Relaxed structures: SrPd3O4

One point defect at a time was put into SrPd3O4: Sr vacancy; Sr-on-Pd antisite. The perfect cell has 32 atoms. Its lattice was held, and the atoms relaxed.

SrPd3O4 (Pm-3n), relaxed in r2SCAN (VASP):
{"group": "Pm-3n", "cell": {"a": 5.852}, "sites": [["O", "8e", 0.25, 0.25, 0.25], ["Pd", "6c", 0, 0.5, 0.25], ["Sr", "2a", 0, 0, 0]]}

SrPd3O4 (Pm-3n), relaxed in PBEsol (VASP):
{"group": "Pm-3n", "cell": {"a": 5.808}, "sites": [["O", "8e", 0.25, 0.25, 0.25], ["Pd", "6c", 0, 0.5, 0.25], ["Sr", "2a", 0, 0, 0]]}

A neutral Sr vacancy in SrPd3O4 (Pm-3n), 32-atom cell, relaxed in r2SCAN (VASP):
{"group": "Fm-3", "cell": {"a": 11.704}, "sites": [["O", "32f", 0.125, 0.125, 0.375], ["O", "32f", 0.1261, 0.1261, 0.1261], ["Pd", "48h", 0, 0.1222, 0.246], ["Sr", "4b", 0, 0, 0.5], ["Sr", "8c", 0.25, 0.25, 0.25]]}

A neutral Sr vacancy in SrPd3O4 (Pm-3n), 32-atom cell, relaxed in PBEsol (VASP):
{"group": "Fm-3", "cell": {"a": 11.615}, "sites": [["O", "32f", 0.1249, 0.1249, 0.3751], ["O", "32f", 0.1259, 0.1259, 0.1259], ["Pd", "48h", 0, 0.1222, 0.2462], ["Sr", "4b", 0, 0, 0.5], ["Sr", "8c", 0.25, 0.25, 0.25]]}

A neutral Sr-on-Pd antisite in SrPd3O4 (Pm-3n), 32-atom cell, relaxed in r2SCAN (VASP):
{"group": "I-42m", "cell": {"a": 8.276, "c": 11.704}, "sites": [["O", "8f", 0, 0.2786, 0], ["O", "8g", 0, 0.2462, 0.5], ["O", "16j", 0.0017, 0.249, 0.7538], ["Pd", "2b", 0, 0, 0.5], ["Pd", "4e", 0, 0, 0.2504], ["Pd", "16j", 0.1169, 0.3738, 0.6253], ["Sr", "2a", 0, 0, 0], ["Sr", "8i", 0.2448, 0.2448, 0.3734]]}

A neutral Sr-on-Pd antisite in SrPd3O4 (Pm-3n), 32-atom cell, relaxed in PBEsol (VASP):
{"group": "I-42m", "cell": {"a": 8.213, "c": 11.615}, "sites": [["O", "8f", 0, 0.2786, 0], ["O", "8g", 0, 0.2465, 0.5], ["O", "16j", 0.002, 0.2493, 0.7538], ["Pd", "2b", 0, 0, 0.5], ["Pd", "4e", 0, 0, 0.2509], ["Pd", "16j", 0.1167, 0.3741, 0.6255], ["Sr", "2a", 0, 0, 0], ["Sr", "8i", 0.2447, 0.2447, 0.3734]]}
